Monoclinic NbMoS3Se from first principles

The starting structure is that of MoS2 (R3m), with 1/2 of the Mo replaced by Nb and 1/4 of the S replaced by Se in one ordered arrangement.

Method
VASP relaxed the cell in PBE+D3(BJ), with PBE PAW potentials (S, Se, Nb_sv, Mo_sv), a 450 eV cutoff, Gaussian smearing of 0.1 eV.

Computing times, on virtual CPUs of a shared server
Method | k-points | One run
PBE+D3(BJ) (VASP) | 12×7×12 | 3.5 min on 2 CPUs
One run is the wall time to compute the 6-atom cell from scratch, at fixed geometry with those k-points, plus any analysis of its bands, orbitals and charges, which differs between methods.

The density of states is a broadened average over interpolated bands, and can be 20% or more from the value at the Fermi level itself. The formation energy's elemental references include the S8 molecule. The k-mesh alone can make changes of about 3% in the density of states, so its trend here is hardly resolved.

Structure
The crystal is monoclinic, Cm (No. 8), with a = 12.019 Å, b = 3.264 Å, c = 5.658 Å, β = 98.6°. Its sites are S 2a (0.8652, 0, 0.286), 2a (0.1292, 0, 0.371), 2a (0.3720, 0, 0.797); Se 2a (0.6404, 0, 0.882); Nb 2a (0.4970, 0, 0.492); Mo 2a (0.9981, 0, 0.006).

Properties
Formation energy (eV/atom): PBE+D3(BJ) gives −1.008
Volume per atom (Å³): PBE+D3(BJ) gives 18.29
Density of states at E_F (states/eV per atom): PBE+D3(BJ) gives 0.47

It has no band gap in PBE+D3(BJ), and the states at the Fermi level are mainly Mo d and Nb d.